Relaxed structures: Sn3GeO8

In Sn3GeO8, one O atom in 16 (site 3 of 4) was replaced by N or F. All runs used one cell of 24 atoms, in which the atoms and the lattice relaxed.

N substituting for O (site 3 of 4) in Sn3GeO8 (Pmmm), 1 in 16, spin-polarized, relaxed in r2SCAN (VASP):
{"group": "Cmm2", "cell": {"a": 6.285, "b": 13.216, "c": 6.7}, "sites": [["Ge", "4c", 0.25, 0.25, 0.5007], ["N", "2a", 0, 0, 0.199], ["O", "2a", 0, 0, 0.8032], ["O", "2b", 0, 0.5, 0.194], ["O", "2b", 0, 0.5, 0.8019], ["O", "4e", 0, 0.2489, 0.3175], ["O", "4e", 0, 0.2494, 0.6822], ["O", "8f", 0.2484, 0.3958, 0.5021], ["O", "8f", 0.2493, 0.1529, 0.9993], ["Sn", "2a", 0, 0, 0.5059], ["Sn", "2b", 0, 0.5, 0.4967], ["Sn", "4d", 0.2477, 0.5, 0.9972], ["Sn", "4e", 0, 0.2505, 0.9993]]}

N substituting for O (site 3 of 4) in Sn3GeO8 (Pmmm), 1 in 16, spin-polarized, relaxed in PBEsol (VASP):
{"group": "Cmm2", "cell": {"a": 6.302, "b": 13.25, "c": 6.703}, "sites": [["Ge", "4c", 0.25, 0.25, 0.4996], ["N", "2a", 0, 0, 0.8012], ["O", "2a", 0, 0, 0.1967], ["O", "2b", 0, 0.5, 0.1966], ["O", "2b", 0, 0.5, 0.8056], ["O", "4e", 0, 0.249, 0.6824], ["O", "4e", 0, 0.2494, 0.3184], ["O", "8f", 0.2483, 0.396, 0.498], ["O", "8f", 0.2495, 0.1531, 0.0013], ["Sn", "2a", 0, 0, 0.4949], ["Sn", "2b", 0, 0.5, 0.5023], ["Sn", "4d", 0.2482, 0.5, 0.0015], ["Sn", "4e", 0, 0.2504, 0.0008]]}

F substituting for O (site 3 of 4) in Sn3GeO8 (Pmmm), 1 in 16, relaxed in r2SCAN (VASP):
{"group": "Cmm2", "cell": {"a": 6.356, "b": 13.229, "c": 6.756}, "sites": [["F", "2a", 0, 0, 0.8018], ["Ge", "4c", 0.25, 0.25, 0.4994], ["O", "2a", 0, 0, 0.1839], ["O", "2b", 0, 0.5, 0.2078], ["O", "2b", 0, 0.5, 0.813], ["O", "4e", 0, 0.2507, 0.3142], ["O", "4e", 0, 0.2513, 0.6809], ["O", "8f", 0.2469, 0.1513, 0.994], ["O", "8f", 0.2471, 0.1018, 0.5034], ["Sn", "2a", 0, 0, 0.4827], ["Sn", "2b", 0, 0.5, 0.5115], ["Sn", "4d", 0.2404, 0.5, 0.0131], ["Sn", "4e", 0, 0.2514, 0.9972]]}

F substituting for O (site 3 of 4) in Sn3GeO8 (Pmmm), 1 in 16, relaxed in PBEsol (VASP):
{"group": "Cmm2", "cell": {"a": 6.371, "b": 13.249, "c": 6.768}, "sites": [["F", "2a", 0, 0, 0.1979], ["Ge", "4c", 0.25, 0.25, 0.5005], ["O", "2a", 0, 0, 0.8162], ["O", "2b", 0, 0.5, 0.1865], ["O", "2b", 0, 0.5, 0.7921], ["O", "4e", 0, 0.2506, 0.6853], ["O", "4e", 0, 0.2514, 0.3195], ["O", "8f", 0.2469, 0.1514, 0.0064], ["O", "8f", 0.2472, 0.1017, 0.4968], ["Sn", "2a", 0, 0, 0.5174], ["Sn", "2b", 0, 0.5, 0.4882], ["Sn", "4d", 0.2402, 0.5, 0.9864], ["Sn", "4e", 0, 0.2515, 0.0027]]}
